Crystal record: CuAu3Ag2In4Sn2 (Amm2)

This crystal was built from Au2AgIn2Sn (P-4m2; itself made from AuIn2 by substitution) by replacing 25% of the Au by Cu in an ordered pattern, then rearranging the Cu and Au atoms into a pattern of space group Ama2.

Structure relaxed by r2SCAN in our DFT code. Relaxed separately: PBEsol (our DFT code) and the machine-learned potential PET-MAD-S 1.6.

Computing times, on virtual CPUs of a shared AMD EPYC server
Method | k-points | One run
r2SCAN (our DFT code) | 4×4×3 | 2 min on 2 CPUs
r2SCAN (VASP) | 4×4×3 | not given
PBEsol (our DFT code) | 4×4×3 | 2.5 min on 2 CPUs
HSE06 (our DFT code) | 4×4×3 | 93 s on 12 CPUs
PET-MAD-S 1.6 | n/a | under 1 s on 1 CPU
One run is the wall time to compute the 24-atom cell from scratch, at fixed geometry with those k-points, plus any analysis of its bands, orbitals and charges, which differs between methods.

The density of states is a broadened average over interpolated bands, and can be 20% or more from the value at the Fermi level itself. The k-mesh alone can make changes of about 3% in the density of states, so its trend here is hardly resolved. A review of the runs doubts the density of states from PBEsol (our DFT code), r2SCAN (our DFT code) and HSE06 (our DFT code), as the k-mesh, or the interpolation on it, may be too coarse.

{"space_group": "Amm2 (No. 38)", "abc_angstrom": [4.648, 9.159, 12.627], "angles": [90, 90, 90], "sites": [["Ag", "2a", 0, 0, 0.2564], ["Ag", "2a", 0, 0, 0.7325], ["In", "4e", 0.5, 0.2672, 0.2481], ["In", "4e", 0.5, 0.2562, 0.0016], ["Sn", "2a", 0, 0, 0.0085], ["Sn", "2a", 0, 0, 0.5033], ["Au", "4d", 0, 0.2587, 0.3757], ["Cu", "2b", 0.5, 0, 0.6178], ["Au", "2b", 0.5, 0, 0.1309]]}

Property | r2SCAN | PBEsol | PET-MAD-S 1.6
Formation energy (eV/atom) | −0.108 | −0.096 | −0.110
Volume per atom (Å³) | 22.40 | 21.93 | 22.27
Bulk modulus (GPa) | n/a | n/a | 72
Density of states within 0.4 eV of E_F (states/eV per atom) | 0.39 | 0.40 | n/a

It has no band gap in r2SCAN. It has none in HSE06 either. With 6×6×5 k-points in place of 4×4×3, r2SCAN gives a density of states within 0.4 eV of E_F of 0.34 states/eV per atom.

At 0 K, PBEsol finds no imaginary vibration at the zone centre. In r2SCAN another ordering, of space group Fmm2, lies 4 meV/atom lower.